ErFe10Si2 (Immm)

The starting structure is Materials Project mp-1225118.

Method
VASP relaxed the atoms and the lattice in PBE, with PBE PAW potentials (Si, Fe_pv, Er_3), a 520 eV cutoff, Gaussian smearing of 0.1 eV and 6×6×6 k-points along the computed cell's own vectors. The spins are collinear and spin–orbit coupling is left out, so no moment has an orbital part. An atom's moment is the part within a sphere round it, so the atoms' moments needn't add up to the cell's. In a test, such moments on V to Ni lay typically 0.2 to 0.4 μB from measured ordered moments. In a test, a search of spin orders like the one below ended with antiparallel spins for three in four known antiferromagnets, and with parallel ones for seven in eight ferromagnets.

Computing times, on virtual CPUs of a shared Intel Xeon server
Method | k-points | Work | Runs | Total CPU time
PBE (VASP) | 6×6×6 | 1 cell of 13 atoms, relaxed | 7 | 45 h
A total includes any relaxation, mostly from another method's geometry, and further runs for band edges, spin states, other properties or references, whose cells and meshes can differ.

The 4f electrons of Er are frozen in the core, as in Er³⁺, so no computed moment includes theirs. By Hund's rules the free ion has 9 μB, from spin and orbit together, and a crystal's field can lower that. The PBE formation energy is against the pure elements, each relaxed by the same method, and has no fitted corrections. In a test on known compounds, such values lay typically 0.05 eV per atom from measured enthalpies, and over 0.18 in one case of ten. It doesn't show whether the crystal is stable against other compounds.

Structure
The crystal is orthorhombic (Immm). Its 13-atom cell in fractional coordinates:
a, b, c = 6.324, 6.324, 6.324 Å; α, β, γ = 136.05°, 98.37°, 97.73°
Si 0.766 0.266 0.5
Si 0.234 0.734 0.5
Fe 0.3612 0.3612 0
Fe 0.6388 0.6388 0
Fe 0.6457 0 0.6457
Fe 0.3543 0 0.3543
Fe 0.2084 0.5 0.7084
Fe 0.7916 0.5 0.2916
Fe 0.5 0 0
Fe 0.5 0.5 0.5
Fe 0 0 0.5
Fe 0 0.5 0
Er 0 0 0

Spin moments in μB, without the 4f electrons of Er, in the same order of atoms:
PBE: −0.09 −0.09 2.33 2.33 2.36 2.36 2.14 2.14 1.84 1.84 1.84 1.84 −0.37

Results
Property | Method and value
Net spin moment of the 13-atom cell, without the 4f electrons of Er | PBE gives 20.11 μB
Formation energy | PBE gives −0.254 eV/atom
Volume | PBE gives 12.52 Å³ per atom

In PBE the state given has antiparallel spins that don't cancel, and no gap or one of under 0.1 eV. Its spins started with sizes of 3 μB on Fe. The crystal was first relaxed from a start with parallel spins, and two other patterns of signs were then tried at that geometry. The first state is the one given. The nearest other had antiparallel spins that cancel, and lay 38 meV per atom of Fe above it. An order that wasn't tried may lie lower. The relaxation kept the symmetry of the atoms and their starting spins. Any distortions of under 0.02 Å were then averaged out.